Computed properties of BaPtSnGe2 (I4mm)

This crystal was built from BaNiSnGe2 (I4mm) by replacing Ni by Pt.

How was it computed?
The geometry is from r2SCAN (500 eV cutoff) under symmetry constraints. Values from the hybrid HSE06 follow a separate relaxation.

Computing times, on virtual CPUs of a shared AMD EPYC server
Method | k-points | One run
r2SCAN | 9×9×9 | 87 s on 1 CPU
r2SCAN+SOC | 9×9×9 | 3.5 min on 1 CPU
HSE06 | 7×7×7 | 2.4 min on 4 CPUs
One run is the wall time to compute the 5-atom cell from scratch, at fixed geometry with those k-points, plus any analysis of its bands, orbitals and charges, which differs between methods.

The plasma energy is the unscreened one, from the bands' slopes on the Fermi surface, which was sampled on a fine grid of its own, and not on the k-mesh. It is not the plasmon's energy, which is shifted by transitions between bands. Among metals that have been measured, Drude fits to optical data mostly come within 10% of such values for simple and noble metals. They are up to about 40% lower for transition metals and their compounds, and lower still for strongly correlated ones. The mean over directions is a root mean square. Spin-orbit coupling can matter with Pt: in tests on metals with 5d elements, it lowered the plasma energy by 5% typically and 17% at most. The resistivity is only the part that phonons cause in a perfect, ordered crystal, by the Boltzmann equation with harmonic phonons and no thermal expansion. In tests, half of 74 compounds measured 1.1 to 2 times r2SCAN's value, or 1.2 to 2.1 times PBEsol's, in part from their defects. A quarter measured more, carbides often several times as much, and a few about a third less than was computed. Spin-orbit coupling is left out, and can matter with Pt: in tests with Ta, W, Re, Ir and Pt, leaving it out put the resistivity 4 to 36% low. The mean over directions is the inverse of the mean conductivity, and is near a polycrystal's value. HSE06 tends to make a metal's bands too wide and its moments too large, so a GGA is often nearer to measurement.

Where are the atoms?
The crystal is tetragonal, I4mm (No. 107), with a = 4.733 Å, c = 10.493 Å. Its sites are Pt 2a (0, 0, 0.6568); Ge 4b (0, 1/2, 0.2479); Sn 2a (0, 0, 0.3985); Ba 2a (0, 0, 0.0021).

What does the calculation predict?
Formation energy (eV/atom): r2SCAN gives −0.676, HSE06 gives −0.690
Volume per atom (Å³): r2SCAN gives 23.51, HSE06 gives 23.34
Resistivity from phonons at 300 K (mean over directions), in μΩ cm: r2SCAN gives 18.0
Drude plasma energy (mean over directions), in eV: r2SCAN gives 4.97

It has no band gap in r2SCAN. It has none in HSE06 either.

What is known of its stability?
At 0 K, r2SCAN finds no imaginary vibration in a supercell of 135 atoms.